Relaxed structures: WS2

One point defect at a time was put into a sheet of WS2: S vacancy; W-on-S antisite; W vacancy. The perfect cell has 36 atoms. Its lattice was held, and the atoms relaxed.

A neutral S vacancy in a sheet of WS2, 36-atom cell, relaxed in PBE (Quantum ESPRESSO):
35
Lattice="-9.5567 -5.5176 0 9.5567 -5.5176 0 0 0 16.1453" pbc="T T F"
S -1.509 -10.112 6.513
S 0.039 -7.431 6.513
S 3.147 -7.431 6.513
S -6.416 -7.286 6.513
S -3.204 -7.346 6.489
S -4.862 -4.595 6.513
S -1.593 -4.598 6.476
S 1.593 -4.619 6.489
S 4.778 -4.598 6.476
S -3.168 -1.829 6.489
S 0.045 -1.768 6.513
W -3.177 -9.195 8.049
W -1.589 -6.445 8.049
W 4.775 -6.445 8.049
W -3.194 -3.678 8.049
W 0.005 -3.671 8.049
W 3.181 -3.671 8.049
W 0.063 -9.232 8.125
W 1.593 -6.467 8.076
W -7.964 -6.365 8.125
W -4.804 -6.422 8.076
W -6.434 -3.715 8.125
W -1.567 -0.905 8.076
S -3.185 -7.357 9.619
S -1.593 -4.598 9.614
S 1.593 -4.598 9.619
S 4.778 -4.598 9.614
S -3.186 -1.839 9.619
S -1.585 -10.097 9.651
S -0.012 -7.373 9.651
S 3.198 -7.373 9.651
S -7.964 -4.598 9.74
S -4.786 -4.579 9.651
S 0.02 -1.842 9.651
S 3.165 -1.842 9.651

A neutral W-on-S antisite in a sheet of WS2, 36-atom cell, spin-polarized, relaxed in PBE (Quantum ESPRESSO):
36
Lattice="-9.5567 -5.5176 0 9.5567 -5.5176 0 0 0 16.1453" pbc="T T F"
W -7.964 -4.598 6.247
S -1.517 -10.138 6.51
S -3.172 -7.364 6.49
S 0.057 -7.411 6.51
S 3.128 -7.411 6.51
S -6.389 -7.28 6.51
S -4.854 -4.621 6.51
S -1.593 -4.598 6.481
S 1.593 -4.583 6.49
S 4.778 -4.598 6.481
S -3.199 -1.847 6.49
S 0.018 -1.762 6.51
W 0.027 -9.212 8.145
W -7.964 -6.406 8.145
W -4.759 -6.448 8.08
W -1.577 -6.445 8.056
W 1.593 -6.415 8.08
W 4.763 -6.445 8.056
W -6.398 -3.694 8.145
W -3.2 -3.688 8.056
W -0.001 -3.661 8.056
W 3.187 -3.661 8.056
W 6.385 -3.688 8.056
W -1.612 -0.931 8.08
S -3.154 -7.375 9.633
S -1.593 -4.598 9.615
S 1.593 -4.562 9.633
S 4.778 -4.598 9.615
S -3.217 -1.857 9.633
S -6.334 -7.37 9.666
S 0.007 -7.318 9.666
S 3.179 -7.318 9.666
S -7.964 -4.598 9.75
S -4.748 -4.623 9.666
S 7.934 -4.623 9.666
S -0.037 -1.853 9.666

A neutral W vacancy in a sheet of WS2, 36-atom cell, relaxed in PBE (Quantum ESPRESSO):
35
Lattice="-9.5567 -5.5176 0 9.5567 -5.5176 0 0 0 16.1453" pbc="T T F"
S -6.33 -7.371 6.5
S -3.129 -7.39 6.518
S 3.129 -7.39 6.518
S 6.33 -7.371 6.5
S 0 -7.279 6.495
S -7.897 -4.637 6.495
S -4.745 -4.627 6.5
S -1.585 -4.555 6.5
S 1.585 -4.555 6.5
S 4.745 -4.627 6.5
S 7.897 -4.637 6.495
S 0 -1.774 6.518
W -4.735 -6.462 8.073
W 4.735 -6.462 8.073
W -7.905 -6.407 8.073
W -1.538 -6.401 8.073
W 1.538 -6.401 8.073
W 7.905 -6.407 8.073
W -6.368 -3.744 8.073
W -3.186 -3.678 8.073
W 3.186 -3.678 8.073
W 6.368 -3.744 8.073
W 0 -3.628 8.073
S -6.33 -7.371 9.645
S -3.129 -7.39 9.628
S 3.129 -7.39 9.628
S 6.33 -7.371 9.645
S -4.745 -4.627 9.645
S -1.585 -4.555 9.645
S 1.585 -4.555 9.645
S 4.745 -4.627 9.645
S 0 -1.774 9.628
S 0 -7.279 9.651
S -7.897 -4.637 9.651
S 7.897 -4.637 9.651
